Relaxed structures: RhCo

In RhCo, every Rh atom was replaced by Cu or Pd. Each began in the structure of RhCo, and the atoms and the lattice relaxed within its symmetry.

RhCo (P-6m2), spin-polarized, relaxed in PBE (VASP):
{"group": "P-6m2", "cell": {"a": 2.656, "c": 4.2}, "sites": [["Co", "1f", "2/3", "1/3", 0.5], ["Rh", "1a", 0, 0, 0]]}

CuCo (P-6m2), held on the lattice of RhCo, spin-polarized, relaxed in PBE (VASP):
{"group": "P-6m2", "cell": {"a": 2.656, "c": 4.2}, "sites": [["Co", "1f", "2/3", "1/3", 0.5], ["Cu", "1a", 0, 0, 0]]}
